Relaxed structures: In2PBr

In In2PBr, one Br atom in 8 was replaced by Cl or Te. All runs used one cell of 32 atoms, in which the atoms and the lattice relaxed.

In2PBr (Pmn21), relaxed in PBE+D3(BJ) (VASP):
{"group": "Pmn2_1", "cell": {"a": 3.855, "b": 11.219, "c": 5.472}, "sites": [["Br", "2a", 0, 0.0786, 0.8156], ["In", "2a", 0, 0.5902, 0.8627], ["In", "2a", 0, 0.7468, 0.2698], ["P", "2a", 0, 0.3805, 0.0519]]}

Cl substituting for Br in In2PBr (Pmn21), 1 in 8, relaxed in PBE+D3(BJ) (VASP):
32
Lattice="-7.6974 0.0036 -5.4873 7.6974 0.0036 -5.4873 0 -11.0605 0.0069" pbc="T T T"
In 0 -4.551 -10.223
Cl 0 -10.126 -9.872
P -1.921 -4.198 -8.523
P 1.921 -4.198 -8.523
In -1.922 -6.538 -7.469
In 1.922 -6.538 -7.469
Br -1.924 -0.815 -7.257
Br 1.924 -0.815 -7.257
In -3.855 -2.761 -6.966
In 0 -2.773 -6.988
In 3.855 -2.761 -6.966
P -3.849 -6.867 -5.772
P 3.849 -6.867 -5.772
P 0 -6.849 -5.758
In -3.843 -4.516 -4.735
In 0 -4.489 -4.73
In 3.843 -4.516 -4.735
Br -3.874 -10.242 -4.476
Br 0 -10.238 -4.489
Br 3.874 -10.242 -4.476
In -5.811 -8.307 -4.209
In -1.934 -8.285 -4.235
In 1.934 -8.285 -4.235
In 5.811 -8.307 -4.209
P -1.928 -4.189 -3.02
P 1.928 -4.189 -3.02
In -1.933 -6.55 -1.996
In 1.933 -6.55 -1.996
Br -1.903 -0.807 -1.686
Br 1.903 -0.807 -1.686
In 0 -2.78 -1.459
P 0 -6.903 -0.304

Te substituting for Br in In2PBr (Pmn21), 1 in 8, relaxed in PBE+D3(BJ) (VASP):
32
Lattice="-7.7582 0.0065 -5.3393 7.7582 0.0065 -5.3393 0 -11.5694 0.0138" pbc="T T T"
Te 0 -10.542 -10.232
In 0 -4.531 -9.869
P -1.973 -4.429 -8.202
P 1.973 -4.429 -8.202
In -1.983 -6.883 -7.343
In 1.983 -6.883 -7.343
Br -1.914 -0.989 -6.999
Br 1.914 -0.989 -6.999
In -3.849 -2.972 -6.759
In 3.849 -2.972 -6.759
In 0 -2.93 -6.69
P 0 -7.214 -5.681
P -3.896 -7.174 -5.578
P 3.896 -7.174 -5.578
In 0 -4.885 -4.624
In -3.902 -4.795 -4.587
In 3.902 -4.795 -4.587
Br -3.735 -10.557 -4.214
Br 0 -10.559 -4.245
Br 3.735 -10.557 -4.214
In -5.8 -8.695 -4.181
In 5.8 -8.695 -4.181
In -1.885 -8.565 -4.031
In 1.885 -8.565 -4.031
P -1.92 -4.412 -2.965
P 1.92 -4.412 -2.965
In -1.889 -6.732 -1.862
In 1.889 -6.732 -1.862
Br -2.016 -1.015 -1.776
Br 2.016 -1.015 -1.776
In 0 -2.911 -1.486
P 0 -6.907 -0.138
